MgLaAg2Zn2 (P-3m1)

This crystal was derived from MgLaAu2Zn2 (P-3m1) by replacing Au by Ag.

Structure relaxed by r2SCAN in our DFT code. Relaxed separately: the hybrid HSE06 (our DFT code), PBEsol (our DFT code) and the machine-learned potential SevenNet-0.

Computing times, on virtual CPUs of a shared AMD EPYC server
Method | k-points | One run
r2SCAN (our DFT code) | 10×10×6 | 58 s on 1 CPU
PBEsol (our DFT code) | 10×10×6 | 29 s on 1 CPU
rSCAN (VASP) | 10×10×6 | not given
HSE06 (our DFT code) | 8×8×5 | 51 s on 6 CPUs
SevenNet-0 | n/a | under 1 s on 1 CPU
One run is the wall time to compute the 6-atom cell from scratch, at fixed geometry with those k-points, plus any analysis of its bands, orbitals and charges, which differs between methods.

HSE06 tends to make a metal's bands too wide and its moments too large, so a GGA is often nearer to measurement. The density of states is a broadened average over interpolated bands, and can be 20% or more from the value at the Fermi level itself.

The crystal is trigonal (P-3m1). Its primitive cell in JSON:
{"lattice_angstrom": [[4.5327, 0.0, 0.0], [-2.2664, 3.9255, 0.0], [0.0, 0.0, 7.0538]], "species": ["Mg", "Zn", "Zn", "La", "Ag", "Ag"], "fractional": [[0.0, 0.0, 0.5], [0.3333, 0.6667, 0.7095], [0.6667, 0.3333, 0.2905], [0.0, 0.0, 0.0], [0.3333, 0.6667, 0.3093], [0.6667, 0.3333, 0.6907]]}

Formation energy (eV/atom): r2SCAN gives −0.259, HSE06 gives −0.263, PBEsol gives −0.250, SevenNet-0 gives −0.268
Volume per atom (Å³): r2SCAN gives 20.92, HSE06 gives 21.37, PBEsol gives 20.24, SevenNet-0 gives 21.18
Bulk modulus (GPa): PBEsol gives 71, SevenNet-0 gives 53
Density of states at E_F (states/eV per atom): r2SCAN gives 0.64, HSE06 gives 0.57, PBEsol gives 0.67
Shear modulus (GPa): PBEsol gives 11, SevenNet-0 gives 14
Highest phonon at Γ (cm⁻¹): r2SCAN gives 207, HSE06 gives 199, PBEsol gives 211, SevenNet-0 gives 167

It has no band gap in r2SCAN. It has none in HSE06 either.

At 0 K, r2SCAN finds no imaginary vibration at the zone centre, though HSE06 finds almost no stiffness against one strain.